Cubic NaAg3F4 from first principles

This crystal was modelled from AgF (Fm-3m) by replacing 25% of the Ag by Na in an ordered pattern.

How was it computed?
We optimised the atoms and lattice with plane-wave PBEsol in Quantum ESPRESSO, keeping the symmetry. For comparison we relaxed it with the machine-learned potential PET-MAD-S 1.6.

Computing times, on virtual CPUs of a shared server
Method | k-points | One run
PBEsol (Quantum ESPRESSO) | 8×8×8 | 1.8 min on 2 CPUs
PET-MAD-S 1.6 | n/a | under 1 s on 1 CPU
One run is the wall time to compute the 8-atom cell from scratch, at fixed geometry with those k-points, plus any analysis of its bands, orbitals and charges, which differs between methods.

The density of states is a broadened average over interpolated bands, and can be 20% or more from the value at the Fermi level itself. The orbitals' densities at the program's own Fermi level add up to more than the PBEsol density of states. Two such values in three are over 10% too low, and some by half.

Where are the atoms?
data_NaAg3F4
_symmetry_space_group_name_H-M 'Pm-3m'
_symmetry_Int_Tables_number 221
_cell_length_a 4.861
_cell_length_b 4.861
_cell_length_c 4.861
_cell_angle_alpha 90
_cell_angle_beta 90
_cell_angle_gamma 90
loop_
_atom_site_label
_atom_site_fract_x
_atom_site_fract_y
_atom_site_fract_z
F1 0.5 0.5 0.5
F2 0 0 0.5
Na1 0 0 0
Ag1 0 0.5 0.5

What does the calculation predict?
Property | Method and value
Formation energy (eV/atom) | PBEsol gives −1.295, PET-MAD-S 1.6 gives −1.584
Volume per atom (Å³) | PBEsol gives 14.36, PET-MAD-S 1.6 gives 14.58
Bulk modulus (GPa) | PET-MAD-S 1.6 gives 67
Density of states within 0.4 eV of E_F (states/eV per atom) | PBEsol gives 0.10

It has no band gap in PBEsol.

What is known of its stability?
At 0 K, PET-MAD-S 1.6 finds it unstable, with imaginary vibration at the zone centre (down to 56i cm⁻¹). Its PBEsol energy of mixing from AgF and NaF in the Fm-3m structure is +13 meV/atom.